Crystal record: Zr5RuFe4 (P4/mmm)

The starting structure is a calculated one from the Alexandria database (agm006113350).

Structure relaxed by PBEsol in our DFT code. Also run on that structure: the hybrid HSE06 (our DFT code). Relaxed separately: the machine-learned potential MACE-MPA-0 and r2SCAN (our DFT code).

Computing times, on virtual CPUs of a shared AMD EPYC server
Method | k-points | One run
PBEsol (our DFT code) | 10×10×2 | 79 s on 1 CPU
r2SCAN (our DFT code) | 10×10×2 | 67 s on 1 CPU
MS0 (VASP) | 10×10×2 | not given
HSE06 (our DFT code) | 10×10×2 | 72 s on 12 CPUs
MACE-MPA-0 | n/a | under 1 s on 1 CPU
PBEsol+DMFT (w2dynamics) | 12×12×2 | not given
One run is the wall time to compute the 10-atom cell from scratch, at fixed geometry with those k-points, plus any analysis of its bands, orbitals and charges, which differs between methods. DMFT's k-points and times are for primitive cells, which can have fewer atoms, and one run covers its bands and all the iterations of its loop.

HSE06 tends to make a metal's bands too wide and its moments too large, so a GGA is often nearer to measurement. The density of states is a broadened average over interpolated bands, and can be 20% or more from the value at the Fermi level itself. The spins were started parallel, and another order may lie lower.

Tetragonal, P4/mmm (No. 123), with a = 3.154 Å, c = 15.712 Å
Fe 2h (1/2, 1/2, 0.0988), 2h (1/2, 1/2, 0.2970)
Zr 1a (0, 0, 0), 2g (0, 0, 0.1978), 2g (0, 0, 0.3955)
Ru 1d (1/2, 1/2, 1/2)

At 0 K, r2SCAN finds no imaginary vibration at the zone centre.

Property | Method and value
Formation energy (eV/atom) | PBEsol gives −0.310, MACE-MPA-0 gives −0.273
Spin moment per atom (μB) | PBEsol gives 0.01, HSE06 gives 0.34, r2SCAN gives 0.32
Volume per atom (Å³) | PBEsol gives 15.63, MACE-MPA-0 gives 16.33
Bulk modulus (GPa) | MACE-MPA-0 gives 139
Density of states at E_F (states/eV per atom) | PBEsol gives 0.53, HSE06 gives 0.52, r2SCAN gives 0.80

It has no band gap in PBEsol. It has none in HSE06 either. MS0 in the program VASP disagrees on the density of states at E_F, giving 0.21 states/eV per atom. Dynamical mean-field theory (PBEsol+DMFT in w2dynamics; U = 6.6 eV and J = 0.82 eV on Fe d; U = 4.7 eV and J = 0.62 eV on Ru d) describes the paramagnet at 600 K. Such results depend on U and J. The paramagnet is a Fermi liquid. It has a mass enhancement of 1.4 and no large unscreened d moment.